TiTaNb2Co4 (Amm2)

This crystal was built from TiTaNb2Ru4 (Amm2; itself made from NbRu by substitution) by replacing Ru by Co.

How was it computed?
PBEsol: plane-wave DFT (VASP), gave the structure
PET-OMat-S: machine-learned potential, relaxed for itself
r2SCAN: meta-GGA DFT (VASP), at the PBEsol geometry

Computing times, on virtual CPUs of a shared server
Method | k-points | One run
PBEsol (VASP) | 9×8×8 | 2.4 min on 2 CPUs
r2SCAN (VASP) | 9×8×8 | 4.2 min on 4 CPUs
PET-OMat-S | n/a | under 1 s on 1 CPU
One run is the wall time to compute the 8-atom cell from scratch, at fixed geometry with those k-points, plus any analysis of its bands, orbitals and charges, which differs between methods.

The density of states is a broadened average over interpolated bands, and can be 20% or more from the value at the Fermi level itself. The properties listed below are for a state with no moment on Co.

Where are the atoms?
The crystal is orthorhombic, Amm2 (No. 38), with a = 4.145 Å, b = 6.536 Å, c = 7.888 Å. Its sites are Ti 2a (0, 0, 0.476); Nb 2a (0, 0, 0.023), 2b (1/2, 0, 0.228); Co 4d (0, 0.285, 0.243), 4e (1/2, 0.289, 0.005); Ta 2b (1/2, 0, 0.777).

What does the calculation predict?
Property | Method and value
Formation energy (eV/atom) | PBEsol gives −0.222, PET-OMat-S gives −0.188
Volume per atom (Å³) | PBEsol gives 13.35, PET-OMat-S gives 13.99
Bulk modulus (GPa) | PET-OMat-S gives 189
Density of states at E_F (states/eV per atom) | PBEsol gives 0.92, r2SCAN gives 0.83

It has no band gap in PBEsol, and the states at the Fermi level are mainly Co d and Nb d.

What is known of its stability?
At 0 K, PET-OMat-S finds no imaginary vibration in a supercell of 64 atoms.